Computed properties of Hf2NbVTa4Ge4 (Amm2)

This crystal was derived from HfTiTa2Ge2 (I4mm) by replacing 50% of the Ti by V in an ordered pattern, then replacing Ti by Nb.

We optimised the atoms and lattice with plane-wave r2SCAN in our DFT code, keeping the symmetry. For comparison we relaxed it with the hybrid HSE06 (our DFT code), PBEsol (our DFT code) and the machine-learned potential MACE-MPA-0.

Computing times, on virtual CPUs of a shared AMD EPYC server
Method | k-points | One run
r2SCAN (our DFT code) | 6×6×6 | 3.7 min on 1 CPU
r2SCAN (VASP) | 6×6×6 | not given
PBEsol (our DFT code) | 6×6×6 | 2.1 min on 1 CPU
r2SCAN (our DFT code, second run) | 6×6×6 | 2.6 min on 1 CPU
HSE06 (our DFT code) | 6×6×6 | 1.9 min on 12 CPUs
MACE-MPA-0 | n/a | under 1 s on 1 CPU
One run is the wall time to compute the 12-atom cell from scratch, at fixed geometry with those k-points, plus any analysis of its bands, orbitals and charges, which differs between methods.

HSE06 tends to make a metal's bands too wide and its moments too large, so a GGA is often nearer to measurement. The density of states is a broadened average over interpolated bands, and can be 20% or more from the value at the Fermi level itself.

data_Hf2NbVTa4Ge4
_symmetry_space_group_name_H-M 'Amm2'
_symmetry_Int_Tables_number 38
_cell_length_a 5.406
_cell_length_b 5.405
_cell_length_c 14.392
_cell_angle_alpha 90
_cell_angle_beta 90
_cell_angle_gamma 90
loop_
_atom_site_label
_atom_site_fract_x
_atom_site_fract_y
_atom_site_fract_z
V1 0 0 0.346
Nb1 0.5 0 0.8507
Ge1 0.5 0 0.0392
Ge2 0 0 0.5361
Ge3 0.5 0 0.3153
Ge4 0 0 0.8154
Hf1 0 0 0.0006
Hf2 0.5 0 0.5005
Ta1 0.2493 0.2498 0.1777

Property | r2SCAN | HSE06 | PBEsol | MACE-MPA-0
Formation energy (eV/atom) | −0.441 | −0.488 | −0.430 | −0.359
Volume per atom (Å³) | 17.52 | 17.48 | 17.20 | 17.86
Density of states within 0.4 eV of E_F (states/eV per atom) | 0.44 | 0.31 | 0.52 | n/a
Highest phonon at Γ (cm⁻¹) | n/a | n/a | 275 | 245

It has no band gap in r2SCAN, and the states at the Fermi level are mainly V d, Hf d and Ta d. It has none in HSE06 either.

At 0 K, PBEsol finds it unstable, with imaginary vibration at the zone centre (down to 49i cm⁻¹).